Relaxed structures: Hf3Zr3Al6C10

In Hf3Zr3Al6C10, every Zr atom was replaced by V, Nb or Ta. Each began in the structure of Hf3Zr3Al6C10, and the atoms and the lattice relaxed within its symmetry.

Hf3Ta3Al6C10 (P-3m1), held on the lattice of Hf3Zr3Al6C10, relaxed in PBEsol (GPAW):
{"group": "P-3m1", "cell": {"a": 3.324, "c": 27.393}, "sites": [["Al", "2c", 0, 0, 0.2482], ["Al", "2d", "1/3", "2/3", 0.1697], ["Al", "2d", "1/3", "2/3", 0.3218], ["C", "2c", 0, 0, 0.1416], ["C", "2c", 0, 0, 0.3467], ["C", "2d", "1/3", "2/3", 0.0462], ["C", "2d", "1/3", "2/3", 0.2449], ["C", "2d", "1/3", "2/3", 0.4498], ["Hf", "1b", 0, 0, 0.5], ["Hf", "2d", "1/3", "2/3", 0.5948], ["Ta", "1a", 0, 0, 0], ["Ta", "2d", "1/3", "2/3", 0.9127]]}
